Relaxed structures: TaB

In TaB, one Ta atom in 14 was replaced by Ti, V or Hf. All runs used one cell of 28 atoms, in which the atoms and the lattice relaxed.

TaB (Cmcm), relaxed in HSE06:
{"group": "Cmcm", "cell": {"a": 3.274, "b": 8.679, "c": 3.15}, "sites": [["B", "4c", 0, 0.4401, 0.25], ["Ta", "4c", 0, 0.1453, 0.25]]}

Ti substituting for Ta in TaB (Cmcm), 1 in 14, relaxed in r2SCAN:
28
Lattice="6.5434 0 3.1483 4.9078 -4.3387 -3.1487 4.9078 4.3387 -3.1487" pbc="T T T"
Ta 6.543 -1.254 -3.93
Ta 9.819 -1.268 -3.941
B 8.171 0.521 -3.926
B 11.451 0.519 -3.938
Ta 4.906 -3.077 -2.362
Ta 8.181 -3.077 -2.361
B 4.916 -0.503 -2.358
B 8.172 -0.503 -2.365
B 11.449 -0.521 -2.36
B 14.722 -0.523 -2.362
Ti 6.544 1.256 -2.362
Ta 9.817 1.261 -2.363
Ta 13.087 1.26 -2.356
B 6.544 3.817 -2.362
B 9.815 -3.826 -0.788
Ta 3.268 -1.268 -0.783
Ta 6.544 -1.254 -0.793
Ta 9.815 -1.262 -0.788
B 1.636 0.519 -0.785
B 4.916 0.521 -0.797
B 8.17 0.523 -0.799
B 11.46 0.523 -0.776
Ta 8.175 3.07 -0.79
Ta 11.456 3.07 -0.785
B 4.908 -0.523 0.787
B 8.181 -0.521 0.785
Ta 6.544 1.26 0.781
Ta 9.813 1.261 0.788

Ti substituting for Ta in TaB (Cmcm), 1 in 14, relaxed in PBEsol:
28
Lattice="6.5167 0 3.1378 4.8877 -4.3199 -3.1382 4.8877 4.3199 -3.1382" pbc="T T T"
Ta 6.516 -1.25 -3.917
Ta 9.779 -1.264 -3.928
B 8.137 0.521 -3.913
B 11.404 0.517 -3.925
Ta 4.886 -3.062 -2.354
Ta 8.148 -3.062 -2.354
B 4.896 -0.502 -2.35
B 8.138 -0.502 -2.357
B 11.403 -0.52 -2.352
B 14.662 -0.522 -2.354
Ti 6.517 1.251 -2.354
Ta 9.777 1.257 -2.354
B 6.517 3.799 -2.354
Ta 13.033 1.256 -2.348
B 9.775 -3.808 -0.785
Ta 3.255 -1.264 -0.78
Ta 6.517 -1.25 -0.791
Ta 9.775 -1.257 -0.785
B 1.63 0.517 -0.783
B 4.897 0.521 -0.795
B 8.136 0.523 -0.797
B 11.414 0.523 -0.773
Ta 8.141 3.055 -0.788
Ta 11.409 3.055 -0.782
B 4.888 -0.522 0.784
B 8.147 -0.52 0.782
Ta 6.517 1.256 0.779
Ta 9.773 1.257 0.785

Ti substituting for Ta in TaB (Cmcm), 1 in 14, relaxed in HSE06:
28
Lattice="6.5325 0 3.1451 4.8996 -4.3319 -3.1456 4.8996 4.3319 -3.1456" pbc="T T T"
Ta 6.533 -1.252 -3.926
Ta 9.803 -1.267 -3.938
B 8.156 0.522 -3.921
B 11.432 0.518 -3.934
Ta 4.898 -3.072 -2.36
Ta 8.168 -3.072 -2.359
B 4.908 -0.503 -2.355
B 8.157 -0.503 -2.363
B 11.43 -0.521 -2.357
B 14.698 -0.522 -2.36
Ti 6.533 1.251 -2.359
Ta 9.801 1.259 -2.36
Ta 13.065 1.258 -2.354
B 6.533 3.81 -2.359
B 9.799 -3.819 -0.787
Ta 3.262 -1.267 -0.781
Ta 6.533 -1.252 -0.793
Ta 9.799 -1.259 -0.787
B 1.634 0.518 -0.785
B 4.909 0.522 -0.797
B 8.155 0.524 -0.8
B 11.443 0.524 -0.773
Ta 8.161 3.064 -0.79
Ta 11.437 3.064 -0.784
B 4.9 -0.522 0.786
B 8.167 -0.521 0.784
Ta 6.533 1.258 0.78
Ta 9.797 1.259 0.787

V substituting for Ta in TaB (Cmcm), 1 in 14, relaxed in r2SCAN:
28
Lattice="6.5315 0 3.1403 4.899 -4.3255 -3.1411 4.899 4.3255 -3.1411" pbc="T T T"
Ta 9.802 -1.27 -3.935
Ta 6.529 -1.247 -3.919
B 8.146 0.528 -3.906
B 11.432 0.516 -3.927
Ta 4.897 -3.07 -2.351
Ta 8.167 -3.07 -2.361
B 4.917 -0.49 -2.353
B 8.147 -0.49 -2.359
B 11.431 -0.522 -2.358
B 14.694 -0.524 -2.358
V 6.532 1.235 -2.356
Ta 9.803 1.257 -2.355
Ta 13.065 1.256 -2.353
B 6.532 3.796 -2.356
B 9.798 -3.82 -0.786
Ta 3.262 -1.27 -0.777
Ta 9.798 -1.25 -0.786
Ta 6.535 -1.247 -0.793
B 1.631 0.516 -0.785
B 4.918 0.528 -0.806
B 8.143 0.534 -0.808
B 11.452 0.534 -0.764
Ta 8.151 3.05 -0.796
Ta 11.444 3.05 -0.775
B 4.901 -0.524 0.786
B 8.164 -0.522 0.786
Ta 6.53 1.256 0.781
Ta 9.792 1.257 0.784

V substituting for Ta in TaB (Cmcm), 1 in 14, relaxed in PBEsol:
28
Lattice="6.505 0 3.1299 4.8793 -4.3072 -3.1311 4.8793 4.3072 -3.1311" pbc="T T T"
Ta 9.762 -1.265 -3.922
Ta 6.503 -1.243 -3.906
B 8.112 0.527 -3.894
B 11.386 0.515 -3.915
Ta 8.134 -3.056 -2.353
B 8.114 -0.489 -2.352
B 14.635 -0.523 -2.35
Ta 4.877 -3.056 -2.344
B 4.897 -0.489 -2.346
B 11.385 -0.52 -2.35
V 6.506 1.229 -2.349
Ta 9.763 1.253 -2.348
Ta 13.013 1.252 -2.345
B 6.506 3.776 -2.349
B 9.758 -3.802 -0.784
Ta 3.249 -1.265 -0.775
Ta 6.508 -1.243 -0.791
Ta 9.758 -1.246 -0.784
B 1.625 0.515 -0.782
B 4.899 0.527 -0.804
B 8.11 0.533 -0.806
B 11.406 0.533 -0.761
Ta 8.119 3.036 -0.794
Ta 11.398 3.036 -0.773
B 4.881 -0.523 0.783
B 8.131 -0.52 0.783
Ta 6.503 1.252 0.777
Ta 9.753 1.253 0.781

V substituting for Ta in TaB (Cmcm), 1 in 14, relaxed in HSE06:
28
Lattice="6.52 0 3.1372 4.8903 -4.3181 -3.1378 4.8903 4.3181 -3.1378" pbc="T T T"
Ta 9.785 -1.269 -3.933
Ta 6.517 -1.243 -3.914
B 8.13 0.53 -3.901
B 11.412 0.515 -3.923
Ta 8.153 -3.066 -2.359
B 4.91 -0.486 -2.35
B 8.131 -0.486 -2.357
B 11.412 -0.522 -2.356
B 14.668 -0.525 -2.355
V 6.52 1.233 -2.354
Ta 9.788 1.253 -2.353
Ta 13.043 1.253 -2.353
B 6.52 3.791 -2.354
Ta 4.887 -3.066 -2.348
B 9.78 -3.815 -0.785
Ta 3.255 -1.269 -0.774
Ta 6.524 -1.243 -0.793
Ta 9.78 -1.247 -0.785
B 1.628 0.515 -0.784
B 4.911 0.53 -0.806
B 8.127 0.536 -0.809
B 11.434 0.536 -0.76
Ta 8.134 3.042 -0.797
Ta 11.426 3.042 -0.772
B 4.892 -0.525 0.786
B 8.149 -0.522 0.786
Ta 6.518 1.253 0.783
Ta 9.773 1.253 0.783

Hf substituting for Ta in TaB (Cmcm), 1 in 14, relaxed in r2SCAN:
28
Lattice="6.5707 0 3.1602 4.9282 -4.3605 -3.1606 4.9282 4.3605 -3.1606" pbc="T T T"
Ta 6.574 -1.271 -3.952
B 8.224 0.511 -3.963
B 11.497 0.525 -3.953
Ta 9.855 -1.262 -3.947
Ta 4.928 -3.089 -2.375
Ta 8.214 -3.089 -2.366
B 4.919 -0.533 -2.369
B 8.223 -0.533 -2.372
B 11.496 -0.523 -2.369
B 14.786 -0.52 -2.371
Hf 6.571 1.281 -2.371
Ta 9.856 1.268 -2.373
Ta 13.139 1.267 -2.37
B 6.571 3.861 -2.371
B 9.856 -3.835 -0.79
Ta 3.287 -1.262 -0.794
Ta 6.568 -1.271 -0.789
Ta 9.856 -1.276 -0.79
B 1.645 0.525 -0.788
B 4.918 0.511 -0.778
B 8.225 0.507 -0.78
B 11.487 0.507 -0.801
Ta 8.222 3.104 -0.782
Ta 11.49 3.104 -0.799
B 4.926 -0.52 0.791
B 8.217 -0.523 0.788
Ta 6.573 1.267 0.789
Ta 9.857 1.268 0.792

Hf substituting for Ta in TaB (Cmcm), 1 in 14, relaxed in PBEsol:
28
Lattice="6.5441 0 3.1498 4.9082 -4.3412 -3.15 4.9082 4.3412 -3.15" pbc="T T T"
Ta 6.547 -1.266 -3.939
Ta 9.815 -1.258 -3.934
B 8.191 0.51 -3.949
B 11.45 0.524 -3.94
Ta 4.908 -3.075 -2.367
Ta 8.181 -3.075 -2.358
B 4.9 -0.531 -2.361
B 8.189 -0.531 -2.364
B 11.449 -0.522 -2.361
B 14.727 -0.52 -2.363
Hf 6.544 1.276 -2.363
Ta 9.816 1.263 -2.364
Ta 13.086 1.263 -2.362
B 6.544 3.843 -2.363
B 9.816 -3.818 -0.788
Ta 3.274 -1.258 -0.791
Ta 6.542 -1.266 -0.786
Ta 9.816 -1.271 -0.788
B 1.638 0.524 -0.785
B 4.898 0.51 -0.776
B 8.192 0.507 -0.778
B 11.441 0.507 -0.797
Ta 8.188 3.088 -0.78
Ta 11.444 3.088 -0.796
B 4.906 -0.52 0.788
B 8.183 -0.522 0.786
Ta 6.546 1.263 0.787
Ta 9.816 1.263 0.789

Hf substituting for Ta in TaB (Cmcm), 1 in 14, relaxed in HSE06:
28
Lattice="6.5624 0 3.1574 4.9219 -4.3552 -3.1577 4.9219 4.3552 -3.1577" pbc="T T T"
B 8.214 0.51 -3.96
Ta 6.566 -1.269 -3.948
Ta 9.842 -1.26 -3.943
B 11.482 0.526 -3.949
Ta 4.921 -3.086 -2.373
Ta 8.204 -3.086 -2.363
B 4.912 -0.534 -2.367
B 8.213 -0.534 -2.37
B 11.481 -0.522 -2.366
B 14.768 -0.519 -2.369
Hf 6.563 1.278 -2.368
Ta 9.843 1.266 -2.371
Ta 13.122 1.265 -2.367
B 6.563 3.858 -2.368
B 9.844 -3.829 -0.79
Ta 3.283 -1.26 -0.793
Ta 6.559 -1.269 -0.788
Ta 9.844 -1.274 -0.79
B 1.643 0.526 -0.787
B 4.911 0.51 -0.777
B 8.216 0.505 -0.779
B 11.472 0.505 -0.8
Ta 8.212 3.102 -0.781
Ta 11.475 3.102 -0.799
B 4.92 -0.519 0.79
B 8.207 -0.522 0.787
Ta 6.565 1.265 0.788
Ta 9.845 1.266 0.791
